Relaxed structures: LaRhNiSnSb

In LaRhNiSnSb, every La atom was replaced by Ce or Pr. Each began in the structure of LaRhNiSnSb, and the atoms and the lattice relaxed within its symmetry.

LaRhNiSnSb (P4/nmm), relaxed in PBEsol (VASP):
{"group": "P4/nmm", "origin": 2, "cell": {"a": 4.395, "c": 10.417}, "sites": [["La", "2c", 0.25, 0.25, 0.7516], ["Ni", "2c", 0.25, 0.25, 0.375], ["Rh", "2a", 0.25, 0.75, 0], ["Sb", "2c", 0.25, 0.25, 0.1395], ["Sn", "2b", 0.25, 0.75, 0.5]]}
